Relaxed structures: MgIn2Se4

One point defect at a time was put into MgIn2Se4: Se vacancy (3-fold site); Mg-on-In antisite; In interstitial. The perfect cell has 28 atoms. Its lattice was held, and the atoms relaxed.

A neutral Se vacancy (3-fold site) in MgIn2Se4 (R-3m), 28-atom cell, relaxed in rev-vdW-DF2 (VASP):
27
Lattice="4.0964 7.0952 0 -4.0964 7.0952 0 -4.0964 -2.3651 13.2958" pbc="T T T"
Mg 1.96 3.625 0
Mg 3.983 7.128 0
Mg -0.283 7.256 0.048
Se -0.09 4.833 1.314
Se 1.912 8.3 1.314
Se -0.03 11.84 1.28
Se -2.249 8.391 1.413
In -2.058 1.174 3.846
In -4.085 4.721 3.815
In 0.001 4.738 3.846
In -2.053 8.278 3.938
Se -2.051 3.546 5.089
Se -4.122 7.063 5.111
Se 0.008 7.088 5.13
Se -2.036 10.676 5.111
Se -1.983 1.085 8.189
Se 0.114 4.718 8.189
Se -2.095 8.302 8.291
In -5.702 3.83 9.34
In -4.122 6.566 9.34
In -0.04 7.115 9.412
In -1.258 3.089 9.698
Se -6.261 3.576 11.878
Se -2.199 3.632 11.939
Se -4.182 7.177 11.878
Se -4.123 0.012 11.954
Mg -2.083 8.295 13.21

A neutral Mg-on-In antisite in MgIn2Se4 (R-3m), 28-atom cell, spin-polarized, relaxed in rev-vdW-DF2 (VASP):
{"group": "R3m", "cell": {"a": 8.193, "c": 39.887}, "sites": [["In", "3a", 0, 0, 0.7365], ["In", "9b", 0.167, 0.334, 0.0684], ["In", "9b", 0.1692, 0.3385, 0.5985], ["Mg", "3a", 0, 0, 0.2649], ["Mg", "3a", 0, 0, 0.5004], ["Mg", "9b", 0.1701, 0.3402, 0.834], ["Se", "3a", 0, 0, 0.2017], ["Se", "3a", 0, 0, 0.3707], ["Se", "3a", 0, 0, 0.6277], ["Se", "3a", 0, 0, 0.8003], ["Se", "9b", 0.0003, 0.5002, 0.2007], ["Se", "9b", 0.002, 0.501, 0.3714], ["Se", "9b", 0.1676, 0.3352, 0.1322], ["Se", "9b", 0.1689, 0.3377, 0.9608]]}

A neutral In interstitial in MgIn2Se4 (R-3m), 28-atom cell, relaxed in rev-vdW-DF2 (VASP):
{"group": "R-3m", "cell": {"a": 8.193, "c": 39.887}, "sites": [["In", "3b", 0, 0, 0.5], ["In", "6c", 0, 0, 0.2407], ["In", "18h", 0.0074, 0.5037, 0.7631], ["Mg", "3a", 0, 0, 0], ["Mg", "9e", 0, 0.5, 0], ["Se", "6c", 0, 0, 0.1297], ["Se", "6c", 0, 0, 0.3035], ["Se", "18h", 0.0023, 0.5011, 0.7001], ["Se", "18h", 0.0074, 0.5037, 0.8744]]}
